Relaxed structures: Sc3N2

In Sc3N2, a fraction x of the Sc atoms was replaced by Y. Every composition used one cell of 10 atoms with 6 of these sites, and the atoms and the lattice relaxed.

Sc3N2 (C2/m), relaxed in r2SCAN (our DFT code):
{"group": "C2/m", "cell": {"a": 5.562, "b": 3.211, "c": 7.92, "beta": 90.01}, "sites": [["N", "4i", 0.1666, 0.5, 0.8304], ["Sc", "2a", 0, 0, 0], ["Sc", "4i", 0.1668, 0.5, 0.3134]]}

Sc3N2 (C2/m), relaxed in PBEsol (our DFT code):
{"group": "C2/m", "cell": {"a": 5.521, "b": 3.187, "c": 7.852, "beta": 90.0}, "sites": [["N", "4i", 0.1667, 0.5, 0.1701], ["Sc", "2a", 0, 0, 0], ["Sc", "4i", 0.1666, 0.5, 0.6863]]}

Sc3N2 (started in C2/m), relaxed in r2SCAN+rVV10 (our DFT code):
{"group": "P-3m1", "cell": {"a": 3.204, "c": 7.897}, "sites": [["N", "2d", "1/3", "2/3", 0.1696], ["Sc", "1a", 0, 0, 0], ["Sc", "2d", "1/3", "2/3", 0.686]]}

Sc3N2 (C2/m), relaxed in HSE06 (our DFT code):
{"group": "C2/m", "cell": {"a": 5.549, "b": 3.203, "c": 7.9, "beta": 90.02}, "sites": [["N", "4i", 0.1666, 0.5, 0.83], ["Sc", "2a", 0, 0, 0], ["Sc", "4i", 0.1668, 0.5, 0.3131]]}

YSc5N4 (C2/m), relaxed in PBEsol (our DFT code):
{"group": "C2/m", "cell": {"a": 16.935, "b": 3.238, "c": 5.619, "beta": 109.3}, "sites": [["N", "4i", 0.0878, 0, 0.4283], ["N", "4i", 0.0913, 0.5, 0.9174], ["Sc", "2d", 0, 0.5, 0.5], ["Sc", "4i", 0.158, 0.5, 0.3276], ["Sc", "4i", 0.1587, 0, 0.8223], ["Y", "2a", 0, 0, 0]]}

YSc5N4 (C2/m), relaxed in r2SCAN+rVV10 (our DFT code):
{"group": "C2/m", "cell": {"a": 17.037, "b": 3.256, "c": 5.648, "beta": 109.29}, "sites": [["N", "4i", 0.0875, 0, 0.4281], ["N", "4i", 0.0909, 0.5, 0.9171], ["Sc", "2d", 0, 0.5, 0.5], ["Sc", "4i", 0.1582, 0.5, 0.3279], ["Sc", "4i", 0.1587, 0, 0.8224], ["Y", "2a", 0, 0, 0]]}

Y2ScN2 (Cm), relaxed in PBEsol (our DFT code):
{"group": "Cm", "cell": {"a": 17.781, "b": 3.375, "c": 5.844, "beta": 109.07}, "sites": [["N", "2a", 0.0785, 0, 0.42], ["N", "2a", 0.0821, 0.5, 0.9073], ["N", "2a", 0.4142, 0, 0.0774], ["N", "2a", 0.4153, 0.5, 0.5843], ["Sc", "2a", 0.0006, 0.5, 0.5014], ["Sc", "2a", 0.3515, 0, 0.6831], ["Y", "2a", 0.0001, 0, 0], ["Y", "2a", 0.157, 0, 0.8199], ["Y", "2a", 0.1578, 0.5, 0.3279], ["Y", "2a", 0.3428, 0.5, 0.1786]]}

Y2ScN2 (Cm), relaxed in r2SCAN+rVV10 (our DFT code):
{"group": "Cm", "cell": {"a": 17.887, "b": 3.396, "c": 5.88, "beta": 109.13}, "sites": [["N", "2a", 0.0781, 0, 0.4201], ["N", "2a", 0.0816, 0.5, 0.9064], ["N", "2a", 0.4144, 0, 0.0769], ["N", "2a", 0.4151, 0.5, 0.5844], ["Sc", "2a", 0.0009, 0.5, 0.5019], ["Sc", "2a", 0.3511, 0, 0.6827], ["Y", "2a", 0.0003, 0, 0.0001], ["Y", "2a", 0.1572, 0, 0.8205], ["Y", "2a", 0.1586, 0.5, 0.329], ["Y", "2a", 0.3428, 0.5, 0.1779]]}

Y2ScN2 (Cm), relaxed in rMS-RPBEl (VASP):
{"group": "Cm", "cell": {"a": 18.018, "b": 3.425, "c": 5.931, "beta": 109.18}, "sites": [["N", "2a", 0.0792, 0, 0.738], ["N", "2a", 0.0822, 0.5, 0.2558], ["N", "2a", 0.4145, 0, 0.7509], ["N", "2a", 0.4154, 0.5, 0.2475], ["Sc", "2a", 0.0007, 0.5, 0.4994], ["Sc", "2a", 0.3502, 0, 0.0195], ["Y", "2a", 0, 0, 0.0003], ["Y", "2a", 0.1566, 0, 0.4922], ["Y", "2a", 0.1579, 0.5, 0.9872], ["Y", "2a", 0.3433, 0.5, 0.5091]]}

Y2ScN2 (Cm), relaxed in HSE06 (our DFT code):
{"group": "Cm", "cell": {"a": 17.893, "b": 3.395, "c": 5.88, "beta": 109.15}, "sites": [["N", "2a", 0.078, 0, 0.4205], ["N", "2a", 0.0815, 0.5, 0.906], ["N", "2a", 0.414, 0, 0.0757], ["N", "2a", 0.4147, 0.5, 0.5846], ["Sc", "2a", 0.0015, 0.5, 0.5026], ["Sc", "2a", 0.3515, 0, 0.6831], ["Y", "2a", 0.0005, 0, 0.0003], ["Y", "2a", 0.1569, 0, 0.8208], ["Y", "2a", 0.1581, 0.5, 0.3284], ["Y", "2a", 0.3433, 0.5, 0.178]]}

Y5ScN4 (C2/m), relaxed in PBEsol (our DFT code):
{"group": "C2/m", "cell": {"a": 18.013, "b": 3.416, "c": 5.92, "beta": 109.14}, "sites": [["N", "4i", 0.0795, 0, 0.4195], ["N", "4i", 0.0821, 0.5, 0.9084], ["Sc", "2d", 0, 0.5, 0.5], ["Y", "2a", 0, 0, 0], ["Y", "4i", 0.1542, 0.5, 0.3232], ["Y", "4i", 0.1546, 0, 0.8187]]}

Y5ScN4 (C2/m), relaxed in r2SCAN+rVV10 (our DFT code):
{"group": "C2/m", "cell": {"a": 18.127, "b": 3.439, "c": 5.958, "beta": 109.17}, "sites": [["N", "4i", 0.0793, 0, 0.4195], ["N", "4i", 0.0818, 0.5, 0.9083], ["Sc", "2d", 0, 0.5, 0.5], ["Y", "2a", 0, 0, 0], ["Y", "4i", 0.1545, 0.5, 0.3237], ["Y", "4i", 0.1546, 0, 0.819]]}

Y3N2 (C2/m), relaxed in r2SCAN (our DFT code):
{"group": "C2/m", "cell": {"a": 6.05, "b": 3.494, "c": 8.714, "beta": 90.03}, "sites": [["N", "4i", 0.1666, 0.5, 0.8319], ["Y", "2a", 0, 0, 0], ["Y", "4i", 0.1669, 0.5, 0.3111]]}

Y3N2 (C2/m), relaxed in PBEsol (our DFT code):
{"group": "C2/m", "cell": {"a": 5.995, "b": 3.461, "c": 8.631, "beta": 90.0}, "sites": [["N", "4i", 0.1667, 0.5, 0.1688], ["Y", "2a", 0, 0, 0], ["Y", "4i", 0.1666, 0.5, 0.6885]]}

Y3N2 (C2/m), relaxed in r2SCAN+rVV10 (our DFT code):
{"group": "C2/m", "cell": {"a": 6.034, "b": 3.484, "c": 8.686, "beta": 90.01}, "sites": [["N", "4i", 0.1666, 0.5, 0.8319], ["Y", "2a", 0, 0, 0], ["Y", "4i", 0.1668, 0.5, 0.3117]]}

Y3N2 (C2/m), relaxed in rMS-RPBEl (VASP):
{"group": "C2/m", "cell": {"a": 6.077, "b": 3.509, "c": 8.741, "beta": 90.0}, "sites": [["N", "4i", 0.1667, 0.5, 0.1689], ["Y", "2a", 0, 0, 0], ["Y", "4i", 0.1666, 0.5, 0.689]]}

Y3N2 (C2/m), relaxed in HSE06 (our DFT code):
{"group": "C2/m", "cell": {"a": 6.034, "b": 3.484, "c": 8.688, "beta": 90.03}, "sites": [["N", "4i", 0.1666, 0.5, 0.8313], ["Y", "2a", 0, 0, 0], ["Y", "4i", 0.1669, 0.5, 0.3107]]}
